Relaxed structures: CdGeP2

Biaxial strain was applied to CdGeP2 in the (110) plane. Positive strain is tensile. The atoms and the rest of the lattice relaxed, so that the only stress is the imposed one.

CdGeP2 (I-42d), relaxed in LAK (VASP):
{"group": "I-42d", "cell": {"a": 5.859, "c": 10.972}, "sites": [["Cd", "4a", 0, 0, 0], ["Ge", "4b", 0, 0, 0.5], ["P", "8d", 0.2135, 0.25, 0.625]]}

CdGeP2 (I-42d), +0.8% biaxial strain in the (110) plane, relaxed in HSE06 (VASP):
{"group": "Fdd2", "cell": {"a": 8.106, "b": 8.213, "c": 10.923}, "sites": [["Cd", "8a", 0, 0, 0.9992], ["Ge", "8a", 0, 0, 0.4997], ["P", "16b", 0.0172, 0.2676, 0.8755]]}

CdGeP2 (I-42d), +0.8% biaxial strain in the (110) plane, relaxed in PBEsol (GPAW):
{"group": "Fdd2", "cell": {"a": 8.035, "b": 8.144, "c": 10.954}, "sites": [["Cd", "8a", 0, 0, 0.9991], ["Ge", "8a", 0, 0, 0.4997], ["P", "16b", 0.0141, 0.2645, 0.8756]]}

CdGeP2 (I-42d), +0.8% biaxial strain in the (110) plane, relaxed in r2SCAN (VASP):
{"group": "Fdd2", "cell": {"a": 8.104, "b": 8.213, "c": 10.918}, "sites": [["Cd", "8a", 0, 0, 0.9992], ["Ge", "8a", 0, 0, 0.4997], ["P", "16b", 0.0168, 0.2672, 0.8756]]}

CdGeP2 (I-42d), +1.6% biaxial strain in the (110) plane, relaxed in HSE06 (VASP):
{"group": "Fdd2", "cell": {"a": 8.067, "b": 8.278, "c": 11.009}, "sites": [["Cd", "8a", 0, 0, 0.0015], ["Ge", "8a", 0, 0, 0.5006], ["P", "16b", 0.017, 0.2322, 0.624]]}

CdGeP2 (I-42d), +1.6% biaxial strain in the (110) plane, relaxed in PBEsol (GPAW):
{"group": "Fdd2", "cell": {"a": 7.994, "b": 8.208, "c": 11.041}, "sites": [["Cd", "8a", 0, 0, 0.0017], ["Ge", "8a", 0, 0, 0.5006], ["P", "16b", 0.0139, 0.2353, 0.6239]]}

CdGeP2 (I-42d), +1.6% biaxial strain in the (110) plane, relaxed in r2SCAN (VASP):
{"group": "Fdd2", "cell": {"a": 8.064, "b": 8.278, "c": 11.005}, "sites": [["Cd", "8a", 0, 0, 0.0015], ["Ge", "8a", 0, 0, 0.5006], ["P", "16b", 0.0166, 0.2326, 0.6239]]}

CdGeP2 (I-42d), +2.4% biaxial strain in the (110) plane, relaxed in HSE06 (VASP):
{"group": "Fdd2", "cell": {"a": 8.032, "b": 8.343, "c": 11.096}, "sites": [["Cd", "8a", 0, 0, 0.998], ["Ge", "8a", 0, 0, 0.4992], ["P", "16b", 0.0169, 0.2681, 0.8764]]}

CdGeP2 (I-42d), +2.4% biaxial strain in the (110) plane, relaxed in PBEsol (GPAW):
{"group": "Fdd2", "cell": {"a": 7.955, "b": 8.273, "c": 11.128}, "sites": [["Cd", "8a", 0, 0, 0.0024], ["Ge", "8a", 0, 0, 0.5008], ["P", "16b", 0.0137, 0.2351, 0.6234]]}

CdGeP2 (I-42d), +2.4% biaxial strain in the (110) plane, relaxed in r2SCAN (VASP):
{"group": "Fdd2", "cell": {"a": 8.027, "b": 8.343, "c": 11.092}, "sites": [["Cd", "8a", 0, 0, 0.0022], ["Ge", "8a", 0, 0, 0.5008], ["P", "16b", 0.0164, 0.2323, 0.6235]]}

CdGeP2 (I-42d), +2.4% biaxial strain in the (110) plane, relaxed in LAK (VASP):
{"group": "Fdd2", "cell": {"a": 8.162, "b": 8.485, "c": 11.236}, "sites": [["Cd", "8a", 0, 0, 0.0023], ["Ge", "8a", 0, 0, 0.5006], ["P", "16b", 0.0176, 0.231, 0.6236]]}

CdGeP2 (I-42d), +2.4% biaxial strain in the (110) plane, other dimensions held, relaxed in HSE06 (VASP):
{"group": "Fdd2", "cell": {"a": 8.148, "b": 8.343, "c": 11.096}, "sites": [["Cd", "8a", 0, 0, 0.9989], ["Ge", "8a", 0, 0, 0.4994], ["P", "16b", 0.0174, 0.2681, 0.8758]]}

CdGeP2 (I-42d), +2.4% biaxial strain in the (110) plane, other dimensions held, relaxed in PBEsol (GPAW):
{"group": "Fdd2", "cell": {"a": 8.079, "b": 8.273, "c": 11.128}, "sites": [["Cd", "8a", 0, 0, 0.0013], ["Ge", "8a", 0, 0, 0.5006], ["P", "16b", 0.0142, 0.2352, 0.6241]]}

CdGeP2 (I-42d), +2.4% biaxial strain in the (110) plane, other dimensions held, relaxed in r2SCAN (VASP):
{"group": "Fdd2", "cell": {"a": 8.148, "b": 8.343, "c": 11.092}, "sites": [["Cd", "8a", 0, 0, 0.0011], ["Ge", "8a", 0, 0, 0.5006], ["P", "16b", 0.017, 0.2324, 0.6241]]}
